Hexagonal TiBiTe2 from first principles

This crystal was derived from TiBiSe2 (P-6m2) by replacing Se by Te.

Method
The geometry is from r2SCAN (our DFT code, 500 eV cutoff) under symmetry constraints. Single-point runs followed with AM05+SOC (VASP). Values from the hybrid HSE06 (our DFT code) and PBEsol (our DFT code) follow a separate relaxation.

Computing times, on virtual CPUs of a shared AMD EPYC server
Method | k-points | One run
r2SCAN (our DFT code) | 11×11×4 | 62 s on 1 CPU
r2SCAN (VASP) | 11×11×4 | not given
PBEsol (our DFT code) | 11×11×4 | 47 s on 1 CPU
AM05+SOC (VASP) | 11×11×4 | not given
rSCAN (VASP) | 11×11×4 | not given
TM (VASP) | 11×11×4 | not given
HSE06 (our DFT code) | 9×9×3 | 45 s on 6 CPUs
PBEsol+DMFT (w2dynamics) | 14×14×6 | not given
One run is the wall time to compute the 4-atom cell from scratch, at fixed geometry with those k-points, plus any analysis of its bands, orbitals and charges, which differs between methods. DMFT's k-points and times are for primitive cells, which can have fewer atoms, and one run covers its bands and all the iterations of its loop.

A machine-learned potential finds that this structure, once disturbed, distorts and gains at least 31 meV per atom. r2SCAN tends to overstate a metal's moments. The Fermi velocity is from interpolated bands, which at times puts it 10 to 20% too low. HSE06 tends to make a metal's bands too wide and its moments too large, so a GGA is often nearer to measurement. The density of states is a broadened average over interpolated bands, and can be 20% or more from the value at the Fermi level itself. The spins were started parallel, and another order may lie lower.

Structure
The crystal is hexagonal (P-6m2). Its primitive cell in extended XYZ format, in Å:
4
Lattice="3.7621 0 0 -1.8811 3.2581 0 0 0 9.7209" pbc="T T T"
Ti 0 2.172 4.86
Te 0 0 3.136
Te 0 0 6.585
Bi 0 0 0

Properties
Property | r2SCAN | HSE06 | PBEsol | AM05+SOC
Formation energy (eV/atom) | −0.490 | −0.507 | −0.442 | n/a
Spin moment per atom (μB) | 0.20 | 0.23 | 0.04 | 0.07
Volume per atom (Å³) | 29.79 | 29.30 | 28.08 | n/a
Bulk modulus (GPa) | n/a | 49 | 55 | n/a
Density of states at E_F (states/eV per atom) | 0.41 | 0.24 | 0.70 | 0.77
Shear modulus (GPa) | n/a | n/a | 18 | n/a
Highest phonon at Γ (cm⁻¹) | 295 | 310 | 312 | n/a
Mean Fermi velocity (10⁵ m/s) | 5.4 | n/a | 3.9 | n/a

It has no band gap in r2SCAN, and the states at the Fermi level are mainly Ti d and Bi p. It has none in HSE06 either. Dynamical mean-field theory (PBEsol+DMFT in w2dynamics; U = 3.7 eV and J = 0.57 eV on Ti d; a static U of 2 eV on Te p) describes the paramagnet at 600 K. Such results depend on U and J, and some true Mott insulators stay metals. The paramagnet is a Fermi liquid. It has a mass enhancement of 1.3 and no large unscreened d moment.

Stability
At 0 K, r2SCAN finds no imaginary vibration at the zone centre, though the machine-learned potential PET-OMat-S finds it unstable, with imaginary vibration in a supercell of 64 atoms (down to 56i cm⁻¹).